Relaxed structures: Fe3Ir

Films of Fe3Ir with (0001) faces were cut to different thicknesses. Each has the bulk's composition, and bare surfaces. Indices refer to the conventional cell of the ordered crystal (R-3m). On the cubic axes of the simpler crystal in which Fe and Ir aren't told apart, (0001) is of the type {111}. The in-plane lattice was held at the bulk's, and all atoms relaxed.

The (0001) surface of Fe3Ir (R-3m), 3.4 Å film, spin-polarized, relaxed in PBEsol:
16
Lattice="8.1509 0 0 -4.0754 7.0589 0 0 0 15.5681" pbc="T T F"
Ir 4.075 2.353 6.564
Fe 0 2.239 6.697
Fe -2.136 5.939 6.697
Fe 2.136 5.939 6.697
Fe 4.075 0.083 7.447
Fe 2.109 3.488 7.447
Fe 6.042 3.488 7.447
Ir 0 4.706 7.56
Ir 0 0 8.009
Fe 2.109 1.218 8.122
Fe 6.042 1.218 8.122
Fe 4.075 4.623 8.122
Fe 0 2.467 8.871
Fe -1.939 5.825 8.871
Fe 1.939 5.825 8.871
Ir 4.075 2.353 9.004

The (0001) surface of Fe3Ir (R-3m), 4.3 Å film, spin-polarized, relaxed in PBEsol:
20
Lattice="8.1509 0 0 -4.0754 7.0589 0 0 0 16.4242" pbc="T T F"
Ir 4.075 2.353 6.534
Fe 0 2.414 6.713
Fe -1.985 5.852 6.713
Fe 1.985 5.852 6.713
Ir 0 0 7.342
Fe 4.075 0.074 7.441
Fe 2.102 3.492 7.441
Fe 6.049 3.492 7.441
Fe 2.038 1.176 8.212
Fe 6.113 1.176 8.212
Ir 0 4.706 8.212
Fe 4.075 4.706 8.212
Fe 0 2.278 8.983
Fe -2.102 5.92 8.983
Fe 2.102 5.92 8.983
Ir 4.075 2.353 9.082
Fe -1.985 3.56 9.711
Fe 1.985 3.56 9.711
Fe 0 6.998 9.711
Ir 0 0 9.89

The (0001) surface of Fe3Ir (R-3m), 5.1 Å film, spin-polarized, relaxed in PBEsol:
24
Lattice="8.1509 0 0 -4.0754 7.0589 0 0 0 17.2802" pbc="T T F"
Fe 0 2.36 6.833
Ir 4.075 2.353 6.786
Fe -2.031 5.879 6.833
Fe 2.031 5.879 6.833
Ir 0 0 7.393
Fe 4.075 0.037 7.462
Fe 2.07 3.511 7.462
Fe 6.081 3.511 7.462
Ir 0 4.706 7.905
Fe 2.069 1.194 8.074
Fe 6.082 1.194 8.074
Fe 4.075 4.67 8.074
Fe 0 2.389 9.206
Fe -2.007 5.865 9.206
Fe 2.007 5.865 9.206
Ir 4.075 2.353 9.375
Fe -2.006 3.548 9.819
Fe 2.006 3.548 9.819
Fe 0 7.022 9.819
Ir 0 0 9.887
Fe 2.044 1.18 10.447
Fe 6.107 1.18 10.447
Fe 4.075 4.699 10.447
Ir 0 4.706 10.494
